Trigonal Ga5Al3Bi8 from first principles

This crystal was built from Ga5Al3Sb8 (R3m; itself made from GaSb by substitution) by replacing Sb by Bi.

Method
VASP relaxed the cell in r2SCAN, with PBE PAW potentials (Al, Ga_d, Bi_d), a 520 eV cutoff, Gaussian smearing of 0.02 eV. A copy was also relaxed with PBEsol (VASP) and the machine-learned potential PET-OMAD-S.

Computing times, on virtual CPUs of a shared Intel Xeon server
Method | k-points | One run
r2SCAN (VASP) | 6×6×6 | 7.7 min on 16 CPUs
PBEsol (VASP) | 6×6×6 | 3.1 min on 16 CPUs
LAK (VASP) | 6×6×6 | 25 min on 16 CPUs
TASK (VASP) | 6×6×6 | 3 min on 16 CPUs
HSE06 (VASP) | 4×4×4 | 2.7 h on 16 CPUs
PET-OMAD-S | n/a | under 1 s on 1 CPU
One run is the wall time to compute the 16-atom cell from scratch, at fixed geometry with those k-points, plus any analysis of its bands, orbitals and charges, which differs between methods. Semilocal runs correct the energies, forces and stresses of HSE06 (VASP) for a coarse k-mesh, and a single run's time leaves them out.

Structure
Trigonal, R3m (No. 160, hexagonal axes), with a = 4.505 Å, c = 87.713 Å
Al 3a (0, 0, 0.8751), 3a (0, 0, 0.4999), 3a (0, 0, 0.1248)
Ga 3a (0, 0, 0.9999), 3a (0, 0, 0.6251), 3a (0, 0, 0.2502), 3a (0, 0, 0.7497), 3a (0, 0, 0.3748)
Bi 3a (0, 0, 0.6564), 3a (0, 0, 0.2815), 3a (0, 0, 0.9065), 3a (0, 0, 0.5314), 3a (0, 0, 0.1562), 3a (0, 0, 0.7811), 3a (0, 0, 0.4061), 3a (0, 0, 0.0313)

Properties
Formation energy (eV/atom): r2SCAN gives −0.008, PBEsol gives 0.080, PET-OMAD-S gives 0.078
Volume per atom (Å³): r2SCAN gives 32.12, PBEsol gives 31.84, PET-OMAD-S gives 31.81
Bulk modulus (GPa): PET-OMAD-S gives 40

It has no band gap in r2SCAN.

Stability
At 0 K, PET-OMAD-S finds no imaginary vibration in a supercell of 64 atoms.